Relaxed structures: Fe8PtNi3

A uniaxial stress strained Fe8PtNi3 along [0001]. Positive strain is tensile. The atoms and the rest of the lattice relaxed, so that the only stress is the imposed one.

Fe8PtNi3 (P-3m1), -1.5% uniaxial strain along [0001], spin-polarized, relaxed in PBEsol (VASP):
{"group": "P-3m1", "cell": {"a": 2.555, "c": 24.451}, "sites": [["Fe", "2d", "1/3", "2/3", 0.1647], ["Fe", "2d", "1/3", "2/3", 0.4099], ["Fe", "2d", "1/3", "2/3", 0.6746], ["Fe", "2d", "1/3", "2/3", 0.9196], ["Ni", "1a", 0, 0, 0], ["Ni", "2c", 0, 0, 0.2451], ["Pt", "1b", 0, 0, 0.5]]}

Fe8PtNi3 (P-3m1), -0.75% uniaxial strain along [0001], spin-polarized, relaxed in PBEsol (VASP):
{"group": "P-3m1", "cell": {"a": 2.549, "c": 24.637}, "sites": [["Fe", "2d", "1/3", "2/3", 0.1646], ["Fe", "2d", "1/3", "2/3", 0.4098], ["Fe", "2d", "1/3", "2/3", 0.6747], ["Fe", "2d", "1/3", "2/3", 0.9197], ["Ni", "1a", 0, 0, 0], ["Ni", "2c", 0, 0, 0.2449], ["Pt", "1b", 0, 0, 0.5]]}

Fe8PtNi3 (P-3m1), +0.75% uniaxial strain along [0001], spin-polarized, relaxed in PBEsol (VASP):
{"group": "P-3m1", "cell": {"a": 2.539, "c": 25.01}, "sites": [["Fe", "2d", "1/3", "2/3", 0.1647], ["Fe", "2d", "1/3", "2/3", 0.4098], ["Fe", "2d", "1/3", "2/3", 0.6747], ["Fe", "2d", "1/3", "2/3", 0.9197], ["Ni", "1a", 0, 0, 0], ["Ni", "2c", 0, 0, 0.245], ["Pt", "1b", 0, 0, 0.5]]}

Fe8PtNi3 (P-3m1), +1.5% uniaxial strain along [0001], spin-polarized, relaxed in PBEsol (VASP):
{"group": "P-3m1", "cell": {"a": 2.534, "c": 25.196}, "sites": [["Fe", "2d", "1/3", "2/3", 0.1647], ["Fe", "2d", "1/3", "2/3", 0.4098], ["Fe", "2d", "1/3", "2/3", 0.6747], ["Fe", "2d", "1/3", "2/3", 0.9197], ["Ni", "1a", 0, 0, 0], ["Ni", "2c", 0, 0, 0.245], ["Pt", "1b", 0, 0, 0.5]]}

Fe8PtNi3 (P-3m1), +1.5% uniaxial strain along [0001], other dimensions held, spin-polarized, relaxed in PBEsol (VASP):
{"group": "P-3m1", "cell": {"a": 2.544, "c": 25.196}, "sites": [["Fe", "2d", "1/3", "2/3", 0.1647], ["Fe", "2d", "1/3", "2/3", 0.4099], ["Fe", "2d", "1/3", "2/3", 0.6746], ["Fe", "2d", "1/3", "2/3", 0.9197], ["Ni", "1a", 0, 0, 0], ["Ni", "2c", 0, 0, 0.245], ["Pt", "1b", 0, 0, 0.5]]}
